Relaxed structures: Ba3ZrTi2O9

In Ba3ZrTi2O9, every Ti atom was replaced by Sn or Hf. Each began in the structure of Ba3ZrTi2O9, and the atoms and the lattice relaxed within its symmetry.

Ba3ZrSn2O9 (Cmmm), relaxed in PBE (VASP):
{"group": "Cmmm", "cell": {"a": 5.921, "b": 17.762, "c": 4.21}, "sites": [["Ba", "2c", 0, 0.5, 0.5], ["Ba", "4j", 0, 0.1685, 0.5], ["O", "2d", 0, 0, 0.5], ["O", "4e", 0.25, 0.25, 0], ["O", "4j", 0, 0.3332, 0.5], ["O", "8p", 0.2487, 0.4164, 0], ["Sn", "4i", 0, 0.3336, 0], ["Zr", "2a", 0, 0, 0]]}

Ba3ZrHf2O9 (Cmmm), relaxed in PBE (VASP):
{"group": "Cmmm", "cell": {"a": 5.947, "b": 17.84, "c": 4.204}, "sites": [["Ba", "2c", 0, 0.5, 0.5], ["Ba", "4j", 0, 0.167, 0.5], ["Hf", "4i", 0, 0.3329, 0], ["O", "2d", 0, 0, 0.5], ["O", "4e", 0.25, 0.25, 0], ["O", "4j", 0, 0.3327, 0.5], ["O", "8p", 0.2484, 0.4161, 0], ["Zr", "2a", 0, 0, 0]]}

Ba3ZrHf2O9 (Cmmm), held on the lattice of Ba3ZrTi2O9, relaxed in PBE (VASP):
{"group": "Cmmm", "cell": {"a": 5.774, "b": 17.317, "c": 4.113}, "sites": [["Ba", "2c", 0, 0.5, 0.5], ["Ba", "4j", 0, 0.1668, 0.5], ["Hf", "4i", 0, 0.3329, 0], ["O", "2d", 0, 0, 0.5], ["O", "4e", 0.25, 0.25, 0], ["O", "4j", 0, 0.3329, 0.5], ["O", "8p", 0.2486, 0.4162, 0], ["Zr", "2a", 0, 0, 0]]}
